Relaxed structures: AgInBi

Films of AgInBi with (100) faces were cut to different thicknesses. Each has the bulk's composition, and bare surfaces. Indices refer to the conventional cell of the ordered crystal (Immm). The in-plane lattice was held at the bulk's, and all atoms relaxed.

The (100) surface of AgInBi (Immm), 4.2 Å film, relaxed in r2SCAN:
12
Lattice="11.8925 0 0 0 5.9559 0 0 0 15.0832" pbc="T T F"
In 5.946 1.583 5.219
In 5.946 4.373 5.219
Ag 4.505 0 7.146
Ag 7.388 0 7.146
Bi 1.578 0 7.282
Bi 10.314 0 7.282
Bi 4.368 2.978 7.801
Bi 7.524 2.978 7.801
Ag 1.441 2.978 7.937
Ag 10.451 2.978 7.937
In 0 1.395 9.864
In 0 4.561 9.864

The (100) surface of AgInBi (Immm), 4.2 Å film, relaxed in PBEsol:
12
Lattice="11.7366 0 0 0 5.9273 0 0 0 15.0832" pbc="T T F"
In 5.868 1.571 5.196
In 5.868 4.357 5.196
Ag 4.458 0 7.128
Ag 7.278 0 7.128
Bi 1.587 0 7.32
Bi 10.15 0 7.32
Bi 4.281 2.964 7.763
Bi 7.455 2.964 7.763
Ag 1.41 2.964 7.955
Ag 10.327 2.964 7.955
In 0 1.393 9.887
In 0 4.534 9.887

The (100) surface of AgInBi (Immm), 6.2 Å film, relaxed in r2SCAN:
18
Lattice="11.8925 0 0 0 5.9559 0 0 0 17.1663" pbc="T T F"
In 5.946 1.487 6.049
In 5.946 4.469 6.049
Bi 2.327 0 6.951
Bi 9.565 0 6.951
Ag 1.833 2.978 6.998
Ag 10.059 2.978 6.998
Ag 4.627 0 8.583
Ag 7.266 0 8.583
In 0 1.466 8.583
Bi 4.358 2.978 8.583
Bi 7.535 2.978 8.583
In 0 4.49 8.583
Bi 2.327 0 10.215
Bi 9.565 0 10.215
Ag 1.833 2.978 10.168
Ag 10.059 2.978 10.168
In 5.946 1.487 11.118
In 5.946 4.469 11.118

The (100) surface of AgInBi (Immm), 6.2 Å film, relaxed in PBEsol:
18
Lattice="11.7366 0 0 0 5.9273 0 0 0 17.1663" pbc="T T F"
In 5.868 1.483 6.299
In 5.868 4.444 6.299
Ag 1.582 2.964 6.844
Ag 10.154 2.964 6.844
Bi 2.324 0 6.914
Bi 9.413 0 6.914
Ag 4.551 0 8.583
Ag 7.185 0 8.583
In 0 1.437 8.583
Bi 3.895 2.964 8.583
Bi 7.841 2.964 8.583
In 0 4.491 8.583
Bi 2.324 0 10.252
Bi 9.413 0 10.252
Ag 1.582 2.964 10.323
Ag 10.154 2.964 10.323
In 5.868 1.483 10.868
In 5.868 4.444 10.868
